Relaxed structures: Pt2Ni3B2

One point defect at a time was put into Pt2Ni3B2: B vacancy; Ni vacancy (4-fold site). The perfect cell has 35 atoms. Its lattice was held, and the atoms relaxed.

A neutral B vacancy in Pt2Ni3B2 (C2/m), 35-atom cell, relaxed in r2SCAN:
34
Lattice="2.5002 -3.0165 -6.0574 -1.509 4.5247 -6.0545 8.0185 0 -0.0058" pbc="T T T"
Pt 3.189 1.532 -10.854
B 5.587 1.5 -10.67
Ni 4.896 0.014 -9.513
Ni 0.87 1.503 -9.543
Ni 2.611 0.088 -8.638
Ni 6.614 1.498 -8.644
Ni 2.597 2.932 -8.629
B 1.907 -1.435 -7.578
B 5.877 -0.003 -7.536
B 5.88 3.017 -7.536
Pt 4.288 -1.528 -7.34
Pt 8.319 0.045 -7.327
Pt 4.312 1.504 -7.264
Pt 0.28 2.971 -7.323
Ni 6.502 -1.456 -6.076
Ni 6.496 4.491 -6.072
Ni 2.518 -0.113 -6.024
Ni 6.542 1.504 -6.028
Ni 2.504 3.116 -6.046
Pt 8.691 -1.519 -4.795
Pt 4.731 0.018 -4.758
Pt 0.765 1.501 -4.826
Pt 4.704 2.991 -4.793
B 3.1 -1.509 -4.588
B 7.111 0.005 -4.564
B 3.061 1.502 -4.632
B -0.865 3.024 -4.589
Ni 6.451 1.555 -3.453
Ni 6.407 -1.535 -3.445
Ni 2.418 -0.028 -3.447
Ni 8.108 -0.002 -2.602
Ni 4.101 1.516 -2.592
B 3.404 -0.067 -1.522
Pt 5.797 0.024 -1.287

A neutral B vacancy in Pt2Ni3B2 (C2/m), 35-atom cell, relaxed in PBEsol:
34
Lattice="2.4868 -3.0248 -5.9764 -1.5137 4.5372 -5.9788 8.0009 0 0.0048" pbc="T T T"
Pt 3.18 1.528 -10.731
B 5.576 1.502 -10.548
Ni 4.873 0.022 -9.381
Ni 0.852 1.514 -9.421
Ni 2.589 0.094 -8.525
Ni 6.592 1.508 -8.532
Ni 2.58 2.933 -8.518
B 1.88 -1.443 -7.462
B 5.854 0 -7.422
B 5.848 3.023 -7.416
Pt 4.259 -1.525 -7.231
Pt 8.281 0.052 -7.213
Pt 4.287 1.504 -7.161
Pt 0.263 2.977 -7.215
Ni 6.481 -1.469 -5.992
Ni 2.491 3.08 -5.968
Ni 6.474 4.522 -5.991
Ni 2.503 -0.074 -5.948
Ni 6.518 1.504 -5.942
Pt 8.678 -1.514 -4.74
Pt 4.722 0.01 -4.696
Pt 0.752 1.506 -4.75
Pt 4.702 3.005 -4.738
B 3.064 1.506 -4.562
B 3.101 -1.511 -4.543
B 7.095 0.004 -4.499
B -0.865 3.034 -4.536
Ni 6.388 -1.546 -3.394
Ni 2.406 -0.034 -3.392
Ni 6.424 1.558 -3.389
Ni 8.086 -0.007 -2.557
Ni 4.088 1.522 -2.56
B 3.386 -0.065 -1.484
Pt 5.766 0.017 -1.251

A neutral Ni vacancy (4-fold site) in Pt2Ni3B2 (C2/m), 35-atom cell, relaxed in r2SCAN:
{"group": "P-1", "cell": {"a": 7.214, "b": 7.708, "c": 8.019, "alpha": 101.26, "beta": 110.32, "gamma": 110.26}, "sites": [["B", "2i", 0.0509, 0.3018, 0.0036], ["B", "2i", 0.14, 0.9042, 0.6182], ["B", "2i", 0.2497, 0.495, 0.5923], ["B", "2i", 0.3529, 0.1064, 0.2], ["B", "2i", 0.4578, 0.7025, 0.1976], ["Ni", "2i", 0.0569, 0.6368, 0.438], ["Ni", "2i", 0.1461, 0.5791, 0.1656], ["Ni", "2i", 0.186, 0.1868, 0.5926], ["Ni", "2i", 0.2654, 0.8322, 0.0369], ["Ni", "2i", 0.3364, 0.768, 0.7626], ["Ni", "2i", 0.4177, 0.4169, 0.2092], ["Ni", "2i", 0.4429, 0.0232, 0.6305], ["Pt", "2i", 0.0804, 0.2845, 0.291], ["Pt", "2i", 0.1178, 0.9249, 0.2712], ["Pt", "2i", 0.271, 0.4809, 0.9002], ["Pt", "2i", 0.3219, 0.1217, 0.9092], ["Pt", "2i", 0.4739, 0.6875, 0.5014]]}

A neutral Ni vacancy (4-fold site) in Pt2Ni3B2 (C2/m), 35-atom cell, relaxed in PBEsol:
{"group": "P-1", "cell": {"a": 7.145, "b": 7.657, "c": 8.001, "alpha": 101.43, "beta": 110.34, "gamma": 109.48}, "sites": [["B", "2i", 0.0539, 0.2994, 0.0019], ["B", "2i", 0.1405, 0.9044, 0.6164], ["B", "2i", 0.2506, 0.4944, 0.591], ["B", "2i", 0.3488, 0.1078, 0.2012], ["B", "2i", 0.4585, 0.7019, 0.1954], ["Ni", "2i", 0.0579, 0.6351, 0.4378], ["Ni", "2i", 0.1454, 0.5777, 0.1652], ["Ni", "2i", 0.1888, 0.1895, 0.594], ["Ni", "2i", 0.2641, 0.8323, 0.0377], ["Ni", "2i", 0.338, 0.7695, 0.7633], ["Ni", "2i", 0.4125, 0.4123, 0.2062], ["Ni", "2i", 0.4458, 0.0238, 0.6311], ["Pt", "2i", 0.0793, 0.281, 0.2893], ["Pt", "2i", 0.1184, 0.9237, 0.2767], ["Pt", "2i", 0.2729, 0.4817, 0.8988], ["Pt", "2i", 0.3185, 0.1202, 0.9087], ["Pt", "2i", 0.4747, 0.6852, 0.4998]]}
